Relaxed structures: CuZr

A uniaxial stress strained CuZr along [110]. Positive strain is tensile. The atoms and the rest of the lattice relaxed, so that the only stress is the imposed one.

CuZr (Pm-3m), -1.6% uniaxial strain along [110], relaxed in PBEsol (Quantum ESPRESSO) (doubtful):
{"group": "Cmmm", "cell": {"a": 4.486, "b": 4.527, "c": 3.287}, "sites": [["Cu", "2a", 0, 0, 0], ["Zr", "2c", 0, 0.5, 0.5]]}

CuZr (Pm-3m), -0.8% uniaxial strain along [110], spin-polarized, relaxed in PBEsol (Quantum ESPRESSO) (doubtful):
{"group": "Cmmm", "cell": {"a": 4.523, "b": 4.544, "c": 3.253}, "sites": [["Cu", "2a", 0, 0, 0], ["Zr", "2c", 0, 0.5, 0.5]]}

CuZr (Pm-3m), +0.8% uniaxial strain along [110], spin-polarized, relaxed in PBEsol (Quantum ESPRESSO) (doubtful):
{"group": "Cmmm", "cell": {"a": 4.567, "b": 4.596, "c": 3.191}, "sites": [["Cu", "2a", 0, 0, 0], ["Zr", "2c", 0, 0.5, 0.5]]}

CuZr (Pm-3m), +1.6% uniaxial strain along [110], spin-polarized, relaxed in PBEsol (Quantum ESPRESSO) (doubtful):
{"group": "Cmmm", "cell": {"a": 4.576, "b": 4.632, "c": 3.166}, "sites": [["Cu", "2a", 0, 0, 0], ["Zr", "2c", 0, 0.5, 0.5]]}

CuZr (Pm-3m), +1.6% uniaxial strain along [110], other dimensions held, spin-polarized, relaxed in PBEsol (Quantum ESPRESSO) (doubtful):
{"group": "Cmmm", "cell": {"a": 4.559, "b": 4.632, "c": 3.224}, "sites": [["Cu", "2a", 0, 0, 0], ["Zr", "2c", 0, 0.5, 0.5]]}
